Monoclinic Ni2GeSi from first principles

The starting structure is that of NiSi (Pnma), with 1/2 of the Si replaced by Ge in one ordered arrangement.

The DFT code relaxed the cell in LDA, with the DFT code's soft PAW datasets, plane waves to 420 eV, Gaussian smearing of 0.1 eV. A copy was also relaxed with the machine-learned potential PET-OMat-S.

Computing times, on virtual CPUs of a shared Intel Xeon (Granite Rapids) server
Method | k-points | One run
LDA | 5×5×6 | 2.8 min on 2 CPUs
r2SCAN | 5×5×6 | 4.6 min on 1 CPU
PET-OMat-S | n/a | under 1 s on 1 CPU
One run is the wall time to compute the 16-atom cell from scratch, at fixed geometry with those k-points, plus any analysis of its bands, orbitals and charges, which differs between methods.

The density of states is a broadened average over interpolated bands, and can be 20% or more from the value at the Fermi level itself. The properties listed below are for a state with no moment on Ni.

Property | Method and value
Formation energy (eV/atom) | LDA gives −0.487, PET-OMat-S gives −0.370
Volume per atom (Å³) | LDA gives 12.13, PET-OMat-S gives 12.88
Bulk modulus (GPa) | PET-OMat-S gives 147
Density of states within 0.4 eV of E_F (states/eV per atom) | LDA gives 0.28

It has no band gap in LDA.

At 0 K, PET-OMat-S finds no imaginary vibration in a supercell of 32 atoms.

The crystal is monoclinic (Cm). Its primitive cell in POSCAR format:
Ni2GeSi
1.0
5.5851 -3.3439 -0.0043
5.5851 3.3439 -0.0043
-0.004 0 5.1964
Si Ni Ge
4 8 4
Direct
0.334 0.334 0.1836
0.1687 0.6655 0.8159
0.6655 0.1687 0.8159
0.669 0.669 0.6852
0.0323 0.5339 0.4957
0.466 0.466 0.513
0.9725 0.4706 0.9892
0.5292 0.5292 0.9965
0.5339 0.0323 0.4957
0.9667 0.9667 0.5196
0.4706 0.9725 0.9892
0.028 0.028 0.0023
0.1695 0.1695 0.6859
0.3321 0.8295 0.3132
0.8325 0.8325 0.186
0.8295 0.3321 0.3132